Relaxed structures: LaZrAs

In LaZrAs, every Zr atom was replaced by Ti, Hf or Ta. Each began in the structure of LaZrAs, and the atoms and the lattice relaxed within its symmetry.

LaZrAs (P4/nmm), relaxed in SCAN (VASP):
{"group": "P4/nmm", "origin": 2, "cell": {"a": 4.232, "c": 8.3}, "sites": [["As", "2c", 0.25, 0.25, 0.2377], ["La", "2c", 0.25, 0.25, 0.6446], ["Zr", "2a", 0.25, 0.75, 0]]}

LaZrAs (P4/nmm), relaxed in MS-PBEl (VASP):
{"group": "P4/nmm", "origin": 2, "cell": {"a": 4.23, "c": 8.302}, "sites": [["As", "2c", 0.25, 0.25, 0.2374], ["La", "2c", 0.25, 0.25, 0.645], ["Zr", "2a", 0.25, 0.75, 0]]}

LaZrAs (P4/nmm), relaxed in HSE06 (our DFT code):
{"group": "P4/nmm", "origin": 2, "cell": {"a": 4.237, "c": 8.257}, "sites": [["As", "2c", 0.25, 0.25, 0.2378], ["La", "2c", 0.25, 0.25, 0.6457], ["Zr", "2a", 0.25, 0.75, 0]]}

LaZrAs (P4/nmm), relaxed in HSEsol (our DFT code):
{"group": "P4/nmm", "origin": 2, "cell": {"a": 4.195, "c": 8.201}, "sites": [["As", "2c", 0.25, 0.25, 0.2373], ["La", "2c", 0.25, 0.25, 0.6444], ["Zr", "2a", 0.25, 0.75, 0]]}

LaZrAs (P4/nmm), relaxed in optB88-vdW (CP2K):
{"group": "P4/nmm", "origin": 2, "cell": {"a": 4.243, "c": 8.376}, "sites": [["As", "2c", 0.25, 0.25, 0.2389], ["La", "2c", 0.25, 0.25, 0.6438], ["Zr", "2a", 0.25, 0.75, 0]]}

LaTiAs (P4/nmm), relaxed in PBEsol (our DFT code):
{"group": "P4/nmm", "origin": 2, "cell": {"a": 4.013, "c": 8.118}, "sites": [["As", "2c", 0.25, 0.25, 0.2164], ["La", "2c", 0.25, 0.25, 0.6485], ["Ti", "2a", 0.25, 0.75, 0]]}

LaTiAs (P4/nmm), relaxed in SCAN (VASP):
{"group": "P4/nmm", "origin": 2, "cell": {"a": 4.052, "c": 8.244}, "sites": [["As", "2c", 0.25, 0.25, 0.2143], ["La", "2c", 0.25, 0.25, 0.651], ["Ti", "2a", 0.25, 0.75, 0]]}

LaTiAs (P4/nmm), relaxed in MS-PBEl (VASP):
{"group": "P4/nmm", "origin": 2, "cell": {"a": 4.055, "c": 8.227}, "sites": [["As", "2c", 0.25, 0.25, 0.2168], ["La", "2c", 0.25, 0.25, 0.651], ["Ti", "2a", 0.25, 0.75, 0]]}

LaTiAs (P4/nmm), relaxed in HSE06 (our DFT code):
{"group": "P4/nmm", "origin": 2, "cell": {"a": 4.056, "c": 8.204}, "sites": [["As", "2c", 0.25, 0.25, 0.2143], ["La", "2c", 0.25, 0.25, 0.6524], ["Ti", "2a", 0.25, 0.75, 0]]}

LaTiAs (P4/nmm), relaxed in HSEsol (our DFT code):
{"group": "P4/nmm", "origin": 2, "cell": {"a": 4.019, "c": 8.119}, "sites": [["As", "2c", 0.25, 0.25, 0.2149], ["La", "2c", 0.25, 0.25, 0.6507], ["Ti", "2a", 0.25, 0.75, 0]]}

LaTiAs (P4/nmm), relaxed in optB88-vdW (CP2K):
{"group": "P4/nmm", "origin": 2, "cell": {"a": 4.08, "c": 8.301}, "sites": [["As", "2c", 0.25, 0.25, 0.2152], ["La", "2c", 0.25, 0.25, 0.6492], ["Ti", "2a", 0.25, 0.75, 0]]}

LaHfAs (P4/nmm), relaxed in PBEsol (our DFT code):
{"group": "P4/nmm", "origin": 2, "cell": {"a": 4.155, "c": 8.19}, "sites": [["As", "2c", 0.25, 0.25, 0.2367], ["Hf", "2a", 0.25, 0.75, 0], ["La", "2c", 0.25, 0.25, 0.6446]]}

LaHfAs (P4/nmm), relaxed in SCAN (VASP):
{"group": "P4/nmm", "origin": 2, "cell": {"a": 4.172, "c": 8.301}, "sites": [["As", "2c", 0.25, 0.25, 0.2345], ["Hf", "2a", 0.25, 0.75, 0], ["La", "2c", 0.25, 0.25, 0.6459]]}

LaHfAs (P4/nmm), relaxed in MS-PBEl (VASP):
{"group": "P4/nmm", "origin": 2, "cell": {"a": 4.185, "c": 8.282}, "sites": [["As", "2c", 0.25, 0.25, 0.2355], ["Hf", "2a", 0.25, 0.75, 0], ["La", "2c", 0.25, 0.25, 0.6466]]}

LaHfAs (P4/nmm), relaxed in HSE06 (our DFT code):
{"group": "P4/nmm", "origin": 2, "cell": {"a": 4.214, "c": 8.253}, "sites": [["As", "2c", 0.25, 0.25, 0.2382], ["Hf", "2a", 0.25, 0.75, 0], ["La", "2c", 0.25, 0.25, 0.6468]]}

LaHfAs (P4/nmm), relaxed in HSEsol (our DFT code):
{"group": "P4/nmm", "origin": 2, "cell": {"a": 4.169, "c": 8.197}, "sites": [["As", "2c", 0.25, 0.25, 0.237], ["Hf", "2a", 0.25, 0.75, 0], ["La", "2c", 0.25, 0.25, 0.6454]]}

LaHfAs (P4/nmm), relaxed in optB88-vdW (CP2K):
{"group": "P4/nmm", "origin": 2, "cell": {"a": 4.214, "c": 8.369}, "sites": [["As", "2c", 0.25, 0.25, 0.2388], ["Hf", "2a", 0.25, 0.75, 0], ["La", "2c", 0.25, 0.25, 0.645]]}

LaTaAs (P4/nmm), relaxed in PBEsol (our DFT code):
{"group": "P4/nmm", "origin": 2, "cell": {"a": 4.025, "c": 8.198}, "sites": [["As", "2c", 0.25, 0.25, 0.2234], ["La", "2c", 0.25, 0.25, 0.6444], ["Ta", "2a", 0.25, 0.75, 0]]}

LaTaAs (P4/nmm), relaxed in SCAN (VASP):
{"group": "P4/nmm", "origin": 2, "cell": {"a": 4.032, "c": 8.334}, "sites": [["As", "2c", 0.25, 0.25, 0.2195], ["La", "2c", 0.25, 0.25, 0.6448], ["Ta", "2a", 0.25, 0.75, 0]]}

LaTaAs (P4/nmm), relaxed in MS-PBEl (VASP):
{"group": "P4/nmm", "origin": 2, "cell": {"a": 4.045, "c": 8.298}, "sites": [["As", "2c", 0.25, 0.25, 0.2206], ["La", "2c", 0.25, 0.25, 0.6471], ["Ta", "2a", 0.25, 0.75, 0]]}

LaTaAs (P4/nmm), relaxed in HSE06 (our DFT code):
{"group": "P4/nmm", "origin": 2, "cell": {"a": 4.051, "c": 8.325}, "sites": [["As", "2c", 0.25, 0.25, 0.2202], ["La", "2c", 0.25, 0.25, 0.645], ["Ta", "2a", 0.25, 0.75, 0]]}

LaTaAs (P4/nmm), relaxed in HSEsol (our DFT code):
{"group": "P4/nmm", "origin": 2, "cell": {"a": 4.021, "c": 8.241}, "sites": [["As", "2c", 0.25, 0.25, 0.2211], ["La", "2c", 0.25, 0.25, 0.6441], ["Ta", "2a", 0.25, 0.75, 0]]}

LaTaAs (P4/nmm), relaxed in optB88-vdW (CP2K):
{"group": "P4/nmm", "origin": 2, "cell": {"a": 4.082, "c": 8.388}, "sites": [["As", "2c", 0.25, 0.25, 0.2231], ["La", "2c", 0.25, 0.25, 0.6442], ["Ta", "2a", 0.25, 0.75, 0]]}

LaTaAs (P4/nmm), held on the lattice of LaZrAs, relaxed in r2SCAN (our DFT code):
{"group": "P4/nmm", "origin": 2, "cell": {"a": 4.238, "c": 8.323}, "sites": [["As", "2c", 0.25, 0.25, 0.2158], ["La", "2c", 0.25, 0.25, 0.6531], ["Ta", "2a", 0.25, 0.75, 0]]}

LaTaAs (P4/nmm), held on the lattice of LaZrAs, relaxed in PBEsol (our DFT code):
{"group": "P4/nmm", "origin": 2, "cell": {"a": 4.179, "c": 8.214}, "sites": [["As", "2c", 0.25, 0.25, 0.2187], ["La", "2c", 0.25, 0.25, 0.6527], ["Ta", "2a", 0.25, 0.75, 0]]}

LaTaAs (P4/nmm), held on the lattice of LaZrAs, relaxed in SCAN (VASP):
{"group": "P4/nmm", "origin": 2, "cell": {"a": 4.232, "c": 8.301}, "sites": [["As", "2c", 0.25, 0.25, 0.2145], ["La", "2c", 0.25, 0.25, 0.6552], ["Ta", "2a", 0.25, 0.75, 0]]}

LaTaAs (P4/nmm), held on the lattice of LaZrAs, relaxed in MS-PBEl (VASP):
{"group": "P4/nmm", "origin": 2, "cell": {"a": 4.23, "c": 8.302}, "sites": [["As", "2c", 0.25, 0.25, 0.2145], ["La", "2c", 0.25, 0.25, 0.6574], ["Ta", "2a", 0.25, 0.75, 0]]}

LaTaAs (P4/nmm), held on the lattice of LaZrAs, relaxed in HSE06 (our DFT code):
{"group": "P4/nmm", "origin": 2, "cell": {"a": 4.237, "c": 8.257}, "sites": [["As", "2c", 0.25, 0.25, 0.216], ["La", "2c", 0.25, 0.25, 0.6543], ["Ta", "2a", 0.25, 0.75, 0]]}

LaTaAs (P4/nmm), held on the lattice of LaZrAs, relaxed in HSEsol (our DFT code):
{"group": "P4/nmm", "origin": 2, "cell": {"a": 4.195, "c": 8.201}, "sites": [["As", "2c", 0.25, 0.25, 0.2165], ["La", "2c", 0.25, 0.25, 0.653], ["Ta", "2a", 0.25, 0.75, 0]]}

LaTaAs (P4/nmm), held on the lattice of LaZrAs, relaxed in optB88-vdW (CP2K):
{"group": "P4/nmm", "origin": 2, "cell": {"a": 4.243, "c": 8.377}, "sites": [["As", "2c", 0.25, 0.25, 0.2201], ["La", "2c", 0.25, 0.25, 0.6508], ["Ta", "2a", 0.25, 0.75, 0]]}
